Hexagonal Zr3CrAl3Si2 from first principles

Zr3CrAl3Si2 was derived from Zr3MnAl3Si2 (P-62m) by replacing Mn by Cr.

The geometry is from r2SCAN (our DFT code, 500 eV cutoff) under symmetry constraints. Single-point runs followed with PBEsol+SOC (VASP). Values from PBEsol (our DFT code) and the machine-learned potential SevenNet-l3i5 follow a separate relaxation.

Computing times, on virtual CPUs of a shared AMD EPYC server
Method | k-points | One run
r2SCAN (our DFT code) | 6×6×9 | 2.3 min on 1 CPU
PBEsol (our DFT code) | 6×6×9 | 73 s on 1 CPU
PBEsol+SOC (VASP) | 6×6×9 | not given
SevenNet-l3i5 | n/a | under 1 s on 1 CPU
PBEsol+DMFT (w2dynamics) | 10×8×8 | not given
One run is the wall time to compute the 9-atom cell from scratch, at fixed geometry with those k-points, plus any analysis of its bands, orbitals and charges, which differs between methods. DMFT's k-points and times are for primitive cells, which can have fewer atoms, and one run covers its bands and all the iterations of its loop.

r2SCAN tends to overstate a metal's moments. The density of states is a broadened average over interpolated bands, and can be 20% or more from the value at the Fermi level itself. Bulk Zr3CrAl3Si2 was computed with parallel spins. At its relaxed geometry under PBEsol, the lower of two antiparallel starts ends within 15 meV per magnetic atom, so the true order is left open. That test may not hold for r2SCAN, which finds much larger moments.

The crystal is hexagonal (P-62m). Its primitive cell in POSCAR format:
Zr3CrAl3Si2
1.0
6.6079 0 0
-3.3039 5.7226 0
0 0 4.0428
Al Si Cr Zr
3 2 1 3
Direct
0 0.2396 0.5
0.2396 0 0.5
0.7604 0.7604 0.5
0.6667 0.3333 0.5
0.3333 0.6667 0.5
0 0 0
0 0.572 0
0.572 0 0
0.428 0.428 0

At 0 K, PBEsol finds no imaginary vibration at the zone centre.

Property | r2SCAN | PBEsol | PBEsol+SOC | SevenNet-l3i5
Formation energy (eV/atom) | −0.559 | −0.548 | n/a | −0.595
Spin moment per atom (μB) | 0.16 | 0.10 | 0.12 | n/a
Volume per atom (Å³) | 16.99 | 16.58 | n/a | 16.96
Bulk modulus (GPa) | 129 | 135 | n/a | 126
Density of states at E_F (states/eV per atom) | 0.52 | 0.70 | 0.69 | n/a
Shear modulus (GPa) | 78 | 80 | n/a | 51

It has no band gap in r2SCAN, and the states at the Fermi level are mainly Zr d and Cr d. Dynamical mean-field theory (PBEsol+DMFT in w2dynamics; U = 4.5 eV and J = 0.7 eV on Cr d) describes the paramagnet at 600 K. Such results depend on U and J. The paramagnet is a metal whose quasiparticles are damped, so its mass enhancement is rough. It has a mass enhancement of 2.4 and unscreened d moments of up to 1.8 μB.